V2AuC (R-3m)

This crystal was derived from V2RhC (R-3m) by replacing Rh by Au.

The geometry is from r2SCAN (our DFT code, 500 eV cutoff) under symmetry constraints. Values from PBEsol (our DFT code) follow a separate relaxation.

Computing times, on virtual CPUs of a shared AMD EPYC server
Method | k-points | One run
r2SCAN (our DFT code) | 14×14×14 | 52 s on 1 CPU
PBEsol (our DFT code) | 14×14×14 | 40 s on 1 CPU
mBEEF (VASP) | 14×14×14 | not given
r2SCAN+SOC (our DFT code) | 14×14×14 | 1.7 min on 1 CPU
HSE06 (our DFT code) | 11×11×11 | 46 s on 6 CPUs
HISS (our DFT code) | 11×11×11 | 38 s on 6 CPUs
RPA@r2SCAN (VASP) | n/a | not given
PBEsol+DMFT (w2dynamics) | 18×18×18 | not given
One run is the wall time to compute the 4-atom cell from scratch, at fixed geometry with those k-points, plus any analysis of its bands, orbitals and charges, which differs between methods. The RPA's time for a cell covers about twenty starts of its program, on the primitive cell and several k-meshes, which count as one run. DMFT's k-points and times are for primitive cells, which can have fewer atoms, and one run covers its bands and all the iterations of its loop.

The formation energy's elemental references include diamond-cubic C. The plasma energy is the unscreened one, from the bands' slopes on the Fermi surface, which was sampled on a fine grid of its own, and not on the k-mesh. It is not the plasmon's energy, which is shifted by transitions between bands. Among metals that have been measured, Drude fits to optical data mostly come within 10% of such values for simple and noble metals. They are up to about 40% lower for transition metals and their compounds, and lower still for strongly correlated ones. The mean over directions is a root mean square. Spin-orbit coupling can matter with Au: in tests on metals with 5d elements, it lowered the plasma energy by 5% typically and 17% at most. The resistivity is only the part that phonons cause in a perfect, ordered crystal, by the Boltzmann equation with harmonic phonons and no thermal expansion. In tests, half of 74 compounds measured 1.1 to 2 times r2SCAN's value, or 1.2 to 2.1 times PBEsol's, in part from their defects. A quarter measured more, carbides often several times as much, and a few about a third less than was computed. Spin-orbit coupling is left out, and can matter with Au: in tests with Ta, W, Re, Ir and Pt, leaving it out put the resistivity 4 to 36% low. The mean over directions is the inverse of the mean conductivity, and is near a polycrystal's value.

The crystal is trigonal (R-3m). Its primitive cell in extended XYZ format, in Å:
4
Lattice="1.4711 2.548 0 -1.4711 2.548 0 0 -1.6987 6.6229" pbc="T T T"
C 0 1.699 3.311
V 0 0 4.373
V 0 3.397 2.25
Au 0 0 0

Property | Method and value
Formation energy (eV/atom) | r2SCAN gives −0.464, PBEsol gives −0.453
Volume per atom (Å³) | r2SCAN gives 12.41, PBEsol gives 12.14
Resistivity from phonons at 300 K (mean over directions), in μΩ cm | r2SCAN gives 18.8, PBEsol gives 14.0
Drude plasma energy (mean over directions), in eV | r2SCAN gives 4.34, PBEsol gives 4.28

It has no band gap in r2SCAN, and the states at the Fermi level are mainly V d. It has none in HSE06 or HISS either. Dynamical mean-field theory (PBEsol+DMFT in w2dynamics; U = 4.9 eV and J = 0.64 eV on V d) describes the paramagnet at 600 K. Such results depend on U and J. The paramagnet is a Fermi liquid. It has a mass enhancement of 1.2 and no large unscreened d moment.

At 0 K, r2SCAN finds no imaginary vibration in a supercell of 500 atoms. The RPA's numerical error is about 5 meV per atom in a crystal with a clear gap and 15 in one without, or at times three times that, so it doesn't resolve smaller differences. In RPA@r2SCAN (VASP), at the r2SCAN geometry, this crystal's formation energy from the elements is −0.387 eV/atom.